Sc2Zr2SiGe3As4 (Fmm2)

Sc2Zr2SiGe3As4 was built from HfZrGe2As2 (P4mm) by replacing Hf by Sc, then replacing 25% of the Ge by Si in an ordered pattern.

The DFT code relaxed the cell in r2SCAN, with the DFT code's soft PAW datasets, plane waves to 500 eV, Gaussian smearing of 0.1 eV. A copy was also relaxed with the hybrid HSE12s, PBEsol and the machine-learned potential PET-MAD-S 1.6.

Computing times, on virtual CPUs of a shared AMD EPYC server
Method | k-points | One run
r2SCAN | 6×6×6 | 2.5 min on 1 CPU
PBEsol | 6×6×6 | 90 s on 1 CPU
HSE12s | 6×6×6 | 2.3 min on 8 CPUs
PET-MAD-S 1.6 | n/a | under 1 s on 1 CPU
One run is the wall time to compute the 12-atom cell from scratch, at fixed geometry with those k-points, plus any analysis of its bands, orbitals and charges, which differs between methods.

HSE12s tends to make a metal's bands too wide and its moments too large, so a GGA is often nearer to measurement. HSE12s is a refit of the screened hybrid HSE06, with more exact exchange of half the range. The density of states is a broadened average over interpolated bands, and can be 20% or more from the value at the Fermi level itself.

{"space_group": "Fmm2 (No. 42)", "abc_angstrom": [7.345, 7.355, 16.775], "angles": [90, 90, 90], "sites": [["Si", "4a", 0, 0, 0.6127], ["Ge", "4a", 0, 0, 0.1145], ["Ge", "8b", 0.25, 0.25, 0.115], ["As", "8c", 0, 0.251, 0.4269], ["As", "8d", 0.2493, 0, 0.3055], ["Zr", "8d", 0.2483, 0, 0.4781], ["Sc", "8c", 0, 0.2515, 0.2519]]}

Method | Formation energy (eV/atom) | Volume per atom (Å³) | Bulk modulus (GPa) | Density of states within 0.4 eV of E_F (states/eV per atom)
r2SCAN | −0.727 | 18.88 | n/a | 0.49
HSE12s | n/a | 18.70 | n/a | 0.42
PBEsol | −0.734 | 18.28 | 105 | 0.51
PET-MAD-S 1.6 | −0.762 | 18.98 | 87 | n/a

It has no band gap in r2SCAN. It has none in HSE12s either.

At 0 K, r2SCAN finds no imaginary vibration at the zone centre.